Crystal record: Pd7CuAs2 (I4/mmm)

The starting structure is a calculated one from the Alexandria database (agm005870144).

How was it computed?
The geometry is from r2SCAN (our DFT code, 500 eV cutoff) under symmetry constraints. Single-point runs followed with the hybrid HSE06 (our DFT code). Values from PBEsol (our DFT code) and the machine-learned potential PET-OMAD-S follow a separate relaxation.

Computing times, on virtual CPUs of a shared AMD EPYC server
Method | k-points | One run
r2SCAN (our DFT code) | 7×7×7 | 69 s on 1 CPU
r2SCAN (VASP) | 7×7×7 | not given
PBEsol (our DFT code) | 7×7×7 | 38 s on 1 CPU
r2SCAN (our DFT code, second run) | 7×7×7 | 52 s on 1 CPU
HSE06 (our DFT code) | 7×7×7 | 78 s on 12 CPUs
HSEsol (our DFT code) | 7×7×7 | 81 s on 12 CPUs
PET-OMAD-S | n/a | under 1 s on 1 CPU
One run is the wall time to compute the 10-atom cell from scratch, at fixed geometry with those k-points, plus any analysis of its bands, orbitals and charges, which differs between methods.

HSE06 tends to make a metal's bands too wide and its moments too large, so a GGA is often nearer to measurement. The density of states is a broadened average over interpolated bands, and can be 20% or more from the value at the Fermi level itself.

Where are the atoms?
The crystal is tetragonal (I4/mmm). Its primitive cell in POSCAR format:
Pd7CuAs2
1.0
0 -3.9784 0
-3.9784 0 0
1.9892 -1.9892 -9.9116
Cu As Pd
1 2 7
Direct
0.5 0.5 0
0.1686 0.8314 0.6628
0.8314 0.1686 0.3372
0 0 0
0.75 0.75 0.5
0.25 0.25 0.5
0.5952 0.9048 0.8095
0.4048 0.0952 0.1905
0.0952 0.4048 0.8095
0.9048 0.5952 0.1905

What does the calculation predict?
Property | r2SCAN | HSE06 | PBEsol | PET-OMAD-S
Formation energy (eV/atom) | −0.285 | n/a | −0.267 | −0.264
Volume per atom (Å³) | 15.69 | n/a | 15.33 | 15.37
Bulk modulus (GPa) | n/a | n/a | 172 | 164
Density of states at E_F (states/eV per atom) | 0.46 | 0.35 | 0.46 | n/a
Shear modulus (GPa) | n/a | n/a | 50 | 48
Debye temperature from elasticity (K) | n/a | n/a | 296 | 291
Highest phonon at Γ (cm⁻¹) | n/a | n/a | 243 | 242

It has no band gap in r2SCAN. It has none in HSE06 or HSEsol either.

What is known of its stability?
At 0 K, PBEsol finds no imaginary vibration at the zone centre.